Relaxed structures: Ga2AlBN4

Biaxial strain was applied to Ga2AlBN4 in the (001) plane. Positive strain is tensile. The atoms and the rest of the lattice relaxed, so that the only stress is the imposed one.

Ga2AlBN4 (P-42m), relaxed in r2SCAN (VASP):
{"group": "P-42m", "cell": {"a": 4.253, "c": 4.253}, "sites": [["Al", "1a", 0, 0, 0], ["B", "1d", 0.5, 0.5, 0], ["Ga", "2f", 0, 0.5, 0.5], ["N", "4n", 0.2729, 0.2729, 0.7841]]}

Ga2AlBN4 (P-42m), relaxed in SOGGA (VASP):
{"group": "P-42m", "cell": {"a": 4.245, "c": 4.225}, "sites": [["Al", "1a", 0, 0, 0], ["B", "1d", 0.5, 0.5, 0], ["Ga", "2f", 0, 0.5, 0.5], ["N", "4n", 0.2744, 0.2744, 0.7842]]}

Ga2AlBN4 (P-42m), relaxed in PBEsol+D3 (GPAW):
{"group": "P-42m", "cell": {"a": 4.268, "c": 4.265}, "sites": [["Al", "1a", 0, 0, 0], ["B", "1d", 0.5, 0.5, 0], ["Ga", "2f", 0, 0.5, 0.5], ["N", "4n", 0.2748, 0.2748, 0.7891]]}

Ga2AlBN4 (P-42m), relaxed in MS2 (GPAW):
{"group": "P-42m", "cell": {"a": 4.275, "c": 4.285}, "sites": [["Al", "1a", 0, 0, 0], ["B", "1d", 0.5, 0.5, 0], ["Ga", "2f", 0, 0.5, 0.5], ["N", "4n", 0.2744, 0.2744, 0.7897]]}

Ga2AlBN4 (P-42m), -0.75% biaxial strain in the (001) plane, relaxed in r2SCAN (VASP):
{"group": "P-42m", "cell": {"a": 4.221, "c": 4.283}, "sites": [["Al", "1a", 0, 0, 0], ["B", "1d", 0.5, 0.5, 0], ["Ga", "2f", 0, 0.5, 0.5], ["N", "4n", 0.2729, 0.2729, 0.7839]]}

Ga2AlBN4 (P-42m), -0.75% biaxial strain in the (001) plane, relaxed in PBEsol (VASP):
{"group": "P-42m", "cell": {"a": 4.22, "c": 4.268}, "sites": [["Al", "1a", 0, 0, 0], ["B", "1d", 0.5, 0.5, 0], ["Ga", "2f", 0, 0.5, 0.5], ["N", "4n", 0.2743, 0.2743, 0.7841]]}

Ga2AlBN4 (P-42m), -0.75% biaxial strain in the (001) plane, relaxed in SOGGA (VASP):
{"group": "P-42m", "cell": {"a": 4.213, "c": 4.257}, "sites": [["Al", "1a", 0, 0, 0], ["B", "1d", 0.5, 0.5, 0], ["Ga", "2f", 0, 0.5, 0.5], ["N", "4n", 0.2745, 0.2745, 0.7839]]}

Ga2AlBN4 (P-42m), -0.75% biaxial strain in the (001) plane, relaxed in PBEsol+D3 (GPAW):
{"group": "P-42m", "cell": {"a": 4.236, "c": 4.299}, "sites": [["Al", "1a", 0, 0, 0], ["B", "1d", 0.5, 0.5, 0], ["Ga", "2f", 0, 0.5, 0.5], ["N", "4n", 0.2749, 0.2749, 0.7889]]}

Ga2AlBN4 (P-42m), -0.75% biaxial strain in the (001) plane, relaxed in MS2 (GPAW):
{"group": "P-42m", "cell": {"a": 4.243, "c": 4.318}, "sites": [["Al", "1a", 0, 0, 0], ["B", "1d", 0.5, 0.5, 0], ["Ga", "2f", 0, 0.5, 0.5], ["N", "4n", 0.2745, 0.2745, 0.7894]]}

Ga2AlBN4 (P-42m), +0.75% biaxial strain in the (001) plane, relaxed in r2SCAN (VASP):
{"group": "P-42m", "cell": {"a": 4.285, "c": 4.222}, "sites": [["Al", "1a", 0, 0, 0], ["B", "1d", 0.5, 0.5, 0], ["Ga", "2f", 0, 0.5, 0.5], ["N", "4n", 0.2728, 0.2728, 0.7844]]}

Ga2AlBN4 (P-42m), +0.75% biaxial strain in the (001) plane, relaxed in SOGGA (VASP):
{"group": "P-42m", "cell": {"a": 4.277, "c": 4.191}, "sites": [["Al", "1a", 0, 0, 0], ["B", "1d", 0.5, 0.5, 0], ["Ga", "2f", 0, 0.5, 0.5], ["N", "4n", 0.2744, 0.2744, 0.7845]]}

Ga2AlBN4 (P-42m), +0.75% biaxial strain in the (001) plane, relaxed in PBEsol+D3 (GPAW):
{"group": "P-42m", "cell": {"a": 4.3, "c": 4.231}, "sites": [["Al", "1a", 0, 0, 0], ["B", "1d", 0.5, 0.5, 0], ["Ga", "2f", 0, 0.5, 0.5], ["N", "4n", 0.2747, 0.2747, 0.7894]]}

Ga2AlBN4 (P-42m), +0.75% biaxial strain in the (001) plane, relaxed in MS2 (GPAW):
{"group": "P-42m", "cell": {"a": 4.307, "c": 4.252}, "sites": [["Al", "1a", 0, 0, 0], ["B", "1d", 0.5, 0.5, 0], ["Ga", "2f", 0, 0.5, 0.5], ["N", "4n", 0.2744, 0.2744, 0.7899]]}

Ga2AlBN4 (P-42m), +1.5% biaxial strain in the (001) plane, relaxed in r2SCAN (VASP):
{"group": "P-42m", "cell": {"a": 4.317, "c": 4.19}, "sites": [["Al", "1a", 0, 0, 0], ["B", "1d", 0.5, 0.5, 0], ["Ga", "2f", 0, 0.5, 0.5], ["N", "4n", 0.2727, 0.2727, 0.7846]]}

Ga2AlBN4 (P-42m), +1.5% biaxial strain in the (001) plane, relaxed in SOGGA (VASP):
{"group": "P-42m", "cell": {"a": 4.309, "c": 4.157}, "sites": [["Al", "1a", 0, 0, 0], ["B", "1d", 0.5, 0.5, 0], ["Ga", "2f", 0, 0.5, 0.5], ["N", "4n", 0.2743, 0.2743, 0.7848]]}

Ga2AlBN4 (P-42m), +1.5% biaxial strain in the (001) plane, relaxed in PBEsol+D3 (GPAW):
{"group": "P-42m", "cell": {"a": 4.332, "c": 4.196}, "sites": [["Al", "1a", 0, 0, 0], ["B", "1d", 0.5, 0.5, 0], ["Ga", "2f", 0, 0.5, 0.5], ["N", "4n", 0.2747, 0.2747, 0.7897]]}

Ga2AlBN4 (P-42m), +1.5% biaxial strain in the (001) plane, relaxed in MS2 (GPAW):
{"group": "P-42m", "cell": {"a": 4.339, "c": 4.217}, "sites": [["Al", "1a", 0, 0, 0], ["B", "1d", 0.5, 0.5, 0], ["Ga", "2f", 0, 0.5, 0.5], ["N", "4n", 0.2743, 0.2743, 0.7902]]}

Ga2AlBN4 (P-42m), +1.5% biaxial strain in the (001) plane, other dimensions held, relaxed in r2SCAN (VASP):
{"group": "P-42m", "cell": {"a": 4.317, "c": 4.253}, "sites": [["Al", "1a", 0, 0, 0], ["B", "1d", 0.5, 0.5, 0], ["Ga", "2f", 0, 0.5, 0.5], ["N", "4n", 0.2726, 0.2726, 0.7841]]}

Ga2AlBN4 (P-42m), +1.5% biaxial strain in the (001) plane, other dimensions held, relaxed in PBEsol (VASP):
{"group": "P-42m", "cell": {"a": 4.316, "c": 4.236}, "sites": [["Al", "1a", 0, 0, 0], ["B", "1d", 0.5, 0.5, 0], ["Ga", "2f", 0, 0.5, 0.5], ["N", "4n", 0.274, 0.274, 0.7844]]}

Ga2AlBN4 (P-42m), +1.5% biaxial strain in the (001) plane, other dimensions held, relaxed in SOGGA (VASP):
{"group": "P-42m", "cell": {"a": 4.309, "c": 4.225}, "sites": [["Al", "1a", 0, 0, 0], ["B", "1d", 0.5, 0.5, 0], ["Ga", "2f", 0, 0.5, 0.5], ["N", "4n", 0.2743, 0.2743, 0.7844]]}

Ga2AlBN4 (P-42m), +1.5% biaxial strain in the (001) plane, other dimensions held, relaxed in PBEsol+D3 (GPAW):
{"group": "P-42m", "cell": {"a": 4.332, "c": 4.265}, "sites": [["Al", "1a", 0, 0, 0], ["B", "1d", 0.5, 0.5, 0], ["Ga", "2f", 0, 0.5, 0.5], ["N", "4n", 0.2746, 0.2746, 0.789]]}

Ga2AlBN4 (P-42m), +1.5% biaxial strain in the (001) plane, other dimensions held, relaxed in MS2 (GPAW):
{"group": "P-42m", "cell": {"a": 4.339, "c": 4.285}, "sites": [["Al", "1a", 0, 0, 0], ["B", "1d", 0.5, 0.5, 0], ["Ga", "2f", 0, 0.5, 0.5], ["N", "4n", 0.2742, 0.2742, 0.7895]]}
